Relaxed structures: HfGeO4

In HfGeO4, one Ge atom in 4 was replaced by B or Si. All runs used one cell of 24 atoms, in which the atoms and the lattice relaxed.

HfGeO4 (C2/c), relaxed in r2SCAN (VASP):
{"group": "C2/c", "cell": {"a": 6.852, "b": 10.472, "c": 4.845, "beta": 134.99}, "sites": [["Ge", "4e", 0, 0.1249, 0.25], ["Hf", "4e", 0, 0.375, 0.75], ["O", "8f", 0.1737, 0.2071, 0.1545], ["O", "8f", 0.2308, 0.4571, 0.307]]}

HfGeO4 (started in C2/c), relaxed in PBEsol (Quantum ESPRESSO) (doubtful: it relaxed to a cell whose proportions differ from the given one's by over 8%):
{"group": "I4_1/a", "origin": 2, "cell": {"a": 4.853, "c": 10.471}, "sites": [["Ge", "4b", 0, 0.25, 0.625], ["Hf", "4a", 0, 0.25, 0.125], ["O", "16f", 0.1742, 0.4813, 0.292]]}

HfGeO4 (C2/c), relaxed in vdW-DF-C09 (SIESTA):
{"group": "C2/c", "cell": {"a": 6.891, "b": 10.495, "c": 4.873, "beta": 135.0}, "sites": [["Ge", "4e", 0, 0.125, 0.25], ["Hf", "4e", 0, 0.375, 0.75], ["O", "8f", 0.1773, 0.2092, 0.1574], ["O", "8f", 0.2301, 0.4592, 0.3028]]}

B substituting for Ge in HfGeO4 (C2/c), 1 in 4, spin-polarized, relaxed in r2SCAN (VASP):
24
Lattice="-2.3758 2.3853 5.2292 2.3758 -2.3853 5.2292 4.7709 4.7899 0" pbc="T T T"
O 3.673 3.979 1.742
O 1.262 0.738 1.864
B 2.381 0.005 2.623
Hf 0.005 2.39 2.631
Ge 2.39 4.785 2.624
O 1.629 -1.08 3.371
O 3.132 1.09 3.371
O 1.576 3.482 3.478
O 3.204 6.089 3.478
O 3.95 3.449 4.348
O 0.783 1.329 4.412
Ge 4.759 0.038 5.209
Ge 4.773 4.761 5.209
Hf -2.319 2.396 5.252
Hf 2.329 2.384 5.252
O 1.334 4.013 6.05
O 3.446 5.557 6.05
O 1.312 -0.806 6.106
O 3.449 0.816 6.106
O 3.483 3.206 6.971
O 1.123 1.657 7.093
Hf 2.39 4.785 7.817
O 1.603 1.066 9.642
O 3.206 3.736 9.577

B substituting for Ge in HfGeO4 (C2/c), 1 in 4, spin-polarized, relaxed in PBEsol (Quantum ESPRESSO) (doubtful: it relaxed to a cell whose proportions differ from the given one's by over 8%):
24
Lattice="-2.3822 2.3864 5.2219 2.3822 -2.3864 5.2219 4.7779 4.7863 0" pbc="T T T"
O 3.676 3.974 1.729
O 1.28 0.744 1.847
B 2.386 0.003 2.62
Hf 0.003 2.39 2.618
Ge 2.392 4.783 2.619
O 1.636 -1.083 3.382
O 3.135 1.09 3.382
O 1.576 3.481 3.481
O 3.209 6.085 3.481
O 3.951 3.45 4.338
O 0.775 1.323 4.39
Ge 4.778 0.031 5.211
Hf -2.329 2.411 5.235
Hf 2.336 2.369 5.235
Ge 4.772 4.762 5.211
O 1.309 -0.808 6.103
O 3.462 0.815 6.103
O 1.342 4.005 6.054
O 3.442 5.561 6.054
O 3.491 3.206 6.951
O 1.109 1.649 7.068
Hf 2.392 4.783 7.818
O 1.614 1.07 9.612
O 3.216 3.729 9.56

B substituting for Ge in HfGeO4 (C2/c), 1 in 4, spin-polarized, relaxed in vdW-DF-C09 (SIESTA):
24
Lattice="-2.3931 2.3937 5.229 2.3931 -2.3937 5.229 4.7938 4.795 0" pbc="T T T"
O 3.69 3.965 1.72
O 1.288 0.759 1.835
B 2.395 0.002 2.622
Hf 0.002 2.396 2.617
Ge 2.399 4.793 2.622
O 1.635 -1.089 3.398
O 3.155 1.093 3.398
O 1.566 3.483 3.498
O 3.231 6.103 3.498
O 3.948 3.446 4.336
O 0.783 1.328 4.38
Ge 4.802 0.029 5.224
Hf -2.338 2.428 5.238
Hf 2.342 2.363 5.238
Ge 4.782 4.77 5.224
O 1.321 -0.824 6.122
O 3.469 0.828 6.122
O 1.358 3.999 6.075
O 3.439 5.587 6.075
O 3.501 3.227 6.949
O 1.109 1.638 7.064
Hf 2.399 4.793 7.837
O 1.614 1.069 9.609
O 3.243 3.746 9.565

Si substituting for Ge in HfGeO4 (C2/c), 1 in 4, relaxed in r2SCAN (VASP):
24
Lattice="-2.4069 2.4074 5.2308 2.4069 -2.4074 5.2308 4.8142 4.8152 0" pbc="T T T"
O 1.197 0.802 1.799
O 3.707 3.987 1.753
Si 2.407 0 2.618
Hf 0 2.408 2.616
Hf 4.814 2.408 2.615
O 1.605 -1.207 3.438
O 3.209 1.207 3.438
O 1.578 3.511 3.471
O 3.236 6.12 3.471
O 0.81 1.314 4.39
O 3.982 3.494 4.365
Ge 4.817 0.011 5.23
Hf -2.383 2.414 5.232
Hf 2.383 2.401 5.232
Ge 4.811 4.805 5.23
O 1.312 -0.831 6.093
O 3.502 0.831 6.093
O 1.322 4.004 6.075
O 3.492 5.626 6.075
O 1.21 1.606 7.03
O 3.514 3.236 6.984
Ge 4.814 2.408 7.844
O 1.598 1.094 9.62
O 3.239 3.728 9.596

Si substituting for Ge in HfGeO4 (C2/c), 1 in 4, relaxed in PBEsol (Quantum ESPRESSO) (doubtful: it relaxed to a cell whose proportions differ from the given one's by over 8%):
24
Lattice="-2.4101 2.4103 5.2284 2.4101 -2.4103 5.2284 4.8213 4.8217 0" pbc="T T T"
O 3.71 3.99 1.742
O 1.197 0.805 1.79
Si 2.41 0 2.617
Hf 0 2.411 2.614
Hf 4.821 2.411 2.614
O 1.606 -1.21 3.445
O 3.215 1.21 3.445
O 1.578 3.518 3.479
O 3.244 6.125 3.479
O 0.813 1.313 4.378
O 3.985 3.502 4.354
Ge 4.826 0.01 5.228
Hf -2.388 2.419 5.229
Hf 2.389 2.402 5.229
Ge 4.816 4.812 5.228
O 1.31 -0.832 6.098
O 3.511 0.833 6.098
O 1.322 4.005 6.083
O 3.499 5.638 6.083
O 1.214 1.606 7.019
O 3.522 3.243 6.971
Ge 4.821 2.411 7.841
O 1.597 1.098 9.606
O 3.247 3.73 9.583

Si substituting for Ge in HfGeO4 (C2/c), 1 in 4, relaxed in vdW-DF-C09 (SIESTA):
24
Lattice="-2.4176 2.418 5.2359 2.4176 -2.418 5.2359 4.8381 4.839 0" pbc="T T T"
O 3.726 3.989 1.731
O 1.198 0.82 1.785
Si 2.418 0.001 2.621
Hf 4.837 2.42 2.619
Ge 2.42 4.838 2.618
O 1.599 -1.216 3.457
O 3.237 1.218 3.457
O 1.568 3.525 3.498
O 3.271 6.151 3.498
O 3.984 3.506 4.347
O 0.829 1.322 4.372
Ge 4.846 0.012 5.235
Hf -2.393 2.431 5.237
Hf 2.395 2.406 5.237
Ge 4.829 4.828 5.235
O 1.32 -0.848 6.119
O 3.516 0.849 6.119
O 1.335 4.004 6.104
O 3.505 5.673 6.104
O 1.221 1.599 7.021
O 3.531 3.269 6.967
Hf 2.418 0.001 7.852
O 1.59 1.098 9.608
O 3.273 3.753 9.583
